Computed properties of Mo2Pd3Au3 (Pmmn)

This crystal was built from MoPt3 (I4/mmm) by replacing Pt by Au, then making a 2 + 2 superlattice of Au and Pd (100) planes ({110} on the underlying tetragonal axes).

PBEsol: plane-wave DFT (VASP), gave the structure
PET-OMat-S: machine-learned potential, relaxed for itself

Computing times, on virtual CPUs of a shared AMD EPYC server
Method | k-points | One run
PBEsol (VASP) | 8×5×4 | not given
PET-OMat-S | n/a | under 1 s on 1 CPU
PBEsol+DMFT (w2dynamics) | 10×4×4 | 26 min on 16 CPUs
One run is the wall time to compute the 16-atom cell from scratch, at fixed geometry with those k-points, plus any analysis of its bands, orbitals and charges, which differs between methods. DMFT's k-points and times are for primitive cells, which can have fewer atoms, and one run covers its bands and all the iterations of its loop.

The density of states is a broadened average over interpolated bands, and can be 20% or more from the value at the Fermi level itself. The spins were started parallel, and another order may lie lower.

Orthorhombic, Pmmn (No. 59, origin choice 1), with a = 3.937 Å, b = 7.963 Å, c = 7.891 Å
Mo 2a (0, 0, 0.890), 2a (0, 0, 0.361)
Pd 2b (1/2, 0, 0.122), 4e (0, 0.250, 0.119)
Au 2b (0, 1/2, 0.372), 4e (0, 0.250, 0.632)

At 0 K, PET-OMat-S finds no imaginary vibration in a supercell of 32 atoms.

Property | Method and value
Spin moment per atom (μB) | PBEsol gives 0.11
Volume per atom (Å³) | PBEsol gives 15.46, PET-OMat-S gives 16.13
Bulk modulus (GPa) | PET-OMat-S gives 183
Density of states within 0.4 eV of E_F (states/eV per atom) | PBEsol gives 1.05

It has no band gap in PBEsol, and the states at the Fermi level are mainly Mo d and Pd d. Dynamical mean-field theory (PBEsol+DMFT in w2dynamics; U = 3.2 eV and J = 0.53 eV on Mo d; U = 5.1 eV and J = 0.7 eV on Pd d) describes the paramagnet at 600 K. Such results depend on U and J. The paramagnet is a metal whose quasiparticles are damped, so its mass enhancement is rough. It has a mass enhancement of 1.5 and unscreened d moments of up to 1.1 μB.